Tetragonal Tm2NiGa5Sn2 from first principles

The starting structure is that of Pr2NiGa7 (P4mm), with Pr replaced by Tm, and the Ga on one of its sites replaced by Sn.

VASP relaxed the atoms and the lattice in PBE, with PBE PAW potentials (Ni_pv, Ga_d, Sn_d, Tm_3), a 520 eV cutoff, Gaussian smearing of 0.1 eV and 6×6×3 k-points along the computed cell's own vectors. The spins are collinear and spin–orbit coupling is left out, so no moment has an orbital part. An atom's moment is the part within a sphere round it, so the atoms' moments needn't add up to the cell's.

Computing times, on virtual CPUs of a shared Intel Xeon server
Method | k-points | Work | Runs | Total CPU time
PBE (VASP) | 6×6×3 | 1 cell of 10 atoms, relaxed | 10 | 4.9 h
A total includes any relaxation, mostly from another method's geometry, and further runs for band edges, spin states, other properties or references, whose cells and meshes can differ.

A machine-learned potential finds that the relaxed structure, once disturbed, distorts and gains about 35 meV per atom or more. The 4f electrons of Tm are frozen in the core, as in Tm³⁺, so no computed moment includes theirs. By Hund's rules the free ion has 7 μB, from spin and orbit together, and a crystal's field can lower that. The PBE formation energy is against the pure elements, each relaxed by the same method, and has no fitted corrections. In a test on known compounds, such values lay typically 0.05 eV per atom from measured enthalpies, and over 0.18 in one case of ten. It doesn't show whether the crystal is stable against other compounds.

The crystal is tetragonal (P4mm). Its 10-atom cell in POSCAR format:
Tm2NiGa5Sn2
1.0
4.374 0 0
0 4.374 0
0 0 10.7469
Ni Ga Sn Tm
1 5 2 2
Direct
0.5 0.5 0.1076
0.5 0 0.755
0 0.5 0.755
0 0 0.6241
0 0 0.3996
0.5 0.5 0.8946
0 0.5 0.2309
0.5 0 0.2309
0 0 0.9831
0.5 0.5 0.5193

Spin moments in μB, without the 4f electrons of Tm, in the same order of atoms:
PBE: 0.00 0.00 0.00 0.00 0.00 0.00 0.00 0.00 0.00 0.00

Net spin moment of the 10-atom cell, without the 4f electrons of Tm: PBE gives 0.00 μB
Formation energy: PBE gives −0.279 eV/atom
Volume: PBE gives 20.56 Å³ per atom

In PBE the state given has no atom with a moment of 0.1 μB or more, and no gap or one of under 0.1 eV. Its spins started with sizes of 1.5 μB on Ni. The crystal was first relaxed from a start with parallel spins, and two other patterns of signs were then tried at that geometry. Both ended with much the same moments as the first. An order that wasn't tried may lie lower. The relaxation kept the symmetry of the atoms and their starting spins. Any distortions of under 0.02 Å were then averaged out.